Relaxed structures: Hg3Zn5Se8

Biaxial strain was applied to Hg3Zn5Se8 in the (001) plane. Positive strain is tensile. Indices refer to the conventional cell of the ordered crystal (Pm). On the cubic axes of the simpler crystal in which Zn and Hg aren't told apart, (001) is of the type {111}. The atoms and the rest of the lattice relaxed, so that the only stress is the imposed one.

Hg3Zn5Se8 (Pm), -1% biaxial strain in the (001) plane, relaxed in PBE (VASP):
{"group": "Pm", "cell": {"a": 7.194, "b": 4.14, "c": 14.069, "beta": 99.71}, "sites": [["Hg", "1a", 0.4968, 0, 0.4942], ["Hg", "1a", 0.9958, 0, 0.9966], ["Hg", "1b", 0.9984, 0.5, 0.4936], ["Se", "1a", 0.1937, 0, 0.5785], ["Se", "1a", 0.435, 0, 0.3027], ["Se", "1a", 0.6704, 0, 0.064], ["Se", "1a", 0.9344, 0, 0.8046], ["Se", "1b", 0.208, 0.5, 0.069], ["Se", "1b", 0.4401, 0.5, 0.8189], ["Se", "1b", 0.6916, 0.5, 0.5762], ["Se", "1b", 0.9338, 0.5, 0.2999], ["Zn", "1a", 0.2566, 0, 0.7576], ["Zn", "1a", 0.7462, 0, 0.2436], ["Zn", "1b", 0.2514, 0.5, 0.2467], ["Zn", "1b", 0.5008, 0.5, 0.9998], ["Zn", "1b", 0.7469, 0.5, 0.7543]]}

Hg3Zn5Se8 (Pm), +1% biaxial strain in the (001) plane, relaxed in PBE (VASP):
{"group": "Pm", "cell": {"a": 7.34, "b": 4.224, "c": 13.885, "beta": 100.04}, "sites": [["Hg", "1a", 0.498, 0, 0.4969], ["Hg", "1a", 0.9961, 0, 0.9997], ["Hg", "1b", 0.9993, 0.5, 0.4959], ["Se", "1a", 0.193, 0, 0.5765], ["Se", "1a", 0.4347, 0, 0.3017], ["Se", "1a", 0.6692, 0, 0.0624], ["Se", "1a", 0.934, 0, 0.8036], ["Se", "1b", 0.2074, 0.5, 0.0672], ["Se", "1b", 0.4396, 0.5, 0.8168], ["Se", "1b", 0.6914, 0.5, 0.5743], ["Se", "1b", 0.9337, 0.5, 0.2985], ["Zn", "1a", 0.2557, 0, 0.7585], ["Zn", "1a", 0.7467, 0, 0.2448], ["Zn", "1b", 0.2522, 0.5, 0.2477], ["Zn", "1b", 0.5004, 0.5, 0.0002], ["Zn", "1b", 0.7486, 0.5, 0.7552]]}

Hg3Zn5Se8 (Pm), +2% biaxial strain in the (001) plane, relaxed in PBE (VASP):
{"group": "Pm", "cell": {"a": 7.412, "b": 4.265, "c": 13.797, "beta": 100.2}, "sites": [["Hg", "1a", 0.4987, 0, 0.4983], ["Hg", "1a", 0.9968, 0, 0.0009], ["Hg", "1b", 0.9995, 0.5, 0.4969], ["Se", "1a", 0.1925, 0, 0.5755], ["Se", "1a", 0.4346, 0, 0.3013], ["Se", "1a", 0.6691, 0, 0.0616], ["Se", "1a", 0.9338, 0, 0.8032], ["Se", "1b", 0.2072, 0.5, 0.0665], ["Se", "1b", 0.4392, 0.5, 0.8159], ["Se", "1b", 0.6912, 0.5, 0.5736], ["Se", "1b", 0.9335, 0.5, 0.2979], ["Zn", "1a", 0.2553, 0, 0.7585], ["Zn", "1a", 0.7467, 0, 0.2451], ["Zn", "1b", 0.2526, 0.5, 0.2484], ["Zn", "1b", 0.5003, 0.5, 0.0004], ["Zn", "1b", 0.7491, 0.5, 0.7558]]}

Hg3Zn5Se8 (Pm), +2% biaxial strain in the (001) plane, other dimensions held, relaxed in PBE (VASP):
{"group": "Pm", "cell": {"a": 7.412, "b": 4.265, "c": 13.984, "beta": 100.06}, "sites": [["Hg", "1a", 0.4984, 0, 0.4975], ["Hg", "1a", 0.9968, 0, 0.9999], ["Hg", "1b", 0.999, 0.5, 0.4965], ["Se", "1a", 0.1927, 0, 0.5759], ["Se", "1a", 0.4348, 0, 0.302], ["Se", "1a", 0.6695, 0, 0.0622], ["Se", "1a", 0.9342, 0, 0.8039], ["Se", "1b", 0.2073, 0.5, 0.0672], ["Se", "1b", 0.4395, 0.5, 0.8167], ["Se", "1b", 0.6911, 0.5, 0.5742], ["Se", "1b", 0.9336, 0.5, 0.2988], ["Zn", "1a", 0.2554, 0, 0.7578], ["Zn", "1a", 0.7465, 0, 0.2444], ["Zn", "1b", 0.2522, 0.5, 0.2477], ["Zn", "1b", 0.4999, 0.5, 0.0002], ["Zn", "1b", 0.749, 0.5, 0.7551]]}
